Relaxed structures: In2GaAlN4

Biaxial strain was applied to In2GaAlN4 in the (001) plane. Positive strain is tensile. Indices refer to the conventional cell of the ordered crystal (Cm). The atoms and the rest of the lattice relaxed, so that the only stress is the imposed one.

In2GaAlN4 (Cm), -1% biaxial strain in the (001) plane, relaxed in PBE (VASP):
{"group": "Cm", "cell": {"a": 12.25, "b": 3.327, "c": 5.889, "beta": 117.36}, "sites": [["Al", "2a", 0.2551, 0, 0.593], ["Ga", "2a", 0.4957, 0.5, 0.6597], ["In", "2a", 0.0061, 0.5, 0.1772], ["In", "2a", 0.2465, 0.5, 0.0784], ["N", "2a", 0.0491, 0.5, 0.8615], ["N", "2a", 0.0774, 0, 0.4353], ["N", "2a", 0.3093, 0.5, 0.4953], ["N", "2a", 0.3109, 0, 0.9497]]}

In2GaAlN4 (Cm), +1% biaxial strain in the (001) plane, relaxed in PBE (VASP):
{"group": "Cm", "cell": {"a": 12.417, "b": 3.394, "c": 5.849, "beta": 117.65}, "sites": [["Al", "2a", 0.2549, 0, 0.9171], ["Ga", "2a", 0.4951, 0.5, 0.3318], ["In", "2a", 0.0064, 0.5, 0.8355], ["In", "2a", 0.2462, 0.5, 0.4179], ["N", "2a", 0.0492, 0.5, 0.2389], ["N", "2a", 0.0778, 0, 0.7209], ["N", "2a", 0.3091, 0.5, 0.1198], ["N", "2a", 0.3114, 0, 0.6681]]}

In2GaAlN4 (Cm), +2% biaxial strain in the (001) plane, relaxed in PBE (VASP):
{"group": "Cm", "cell": {"a": 12.379, "b": 3.428, "c": 5.829, "beta": 116.74}, "sites": [["Al", "2a", 0.2547, 0, 0.917], ["Ga", "2a", 0.4949, 0.5, 0.3319], ["In", "2a", 0.0066, 0.5, 0.8357], ["In", "2a", 0.2461, 0.5, 0.4194], ["N", "2a", 0.0492, 0.5, 0.2401], ["N", "2a", 0.078, 0, 0.7216], ["N", "2a", 0.309, 0.5, 0.1181], ["N", "2a", 0.3116, 0, 0.666]]}

In2GaAlN4 (Cm), +2% biaxial strain in the (001) plane, other dimensions held, relaxed in PBE (VASP):
{"group": "Cm", "cell": {"a": 12.533, "b": 3.428, "c": 5.895, "beta": 117.57}, "sites": [["Al", "2a", 0.2545, 0, 0.9163], ["Ga", "2a", 0.4954, 0.5, 0.3319], ["In", "2a", 0.0061, 0.5, 0.8355], ["In", "2a", 0.2464, 0.5, 0.4182], ["N", "2a", 0.0497, 0.5, 0.2393], ["N", "2a", 0.0775, 0, 0.7214], ["N", "2a", 0.3092, 0.5, 0.1196], ["N", "2a", 0.3112, 0, 0.6677]]}
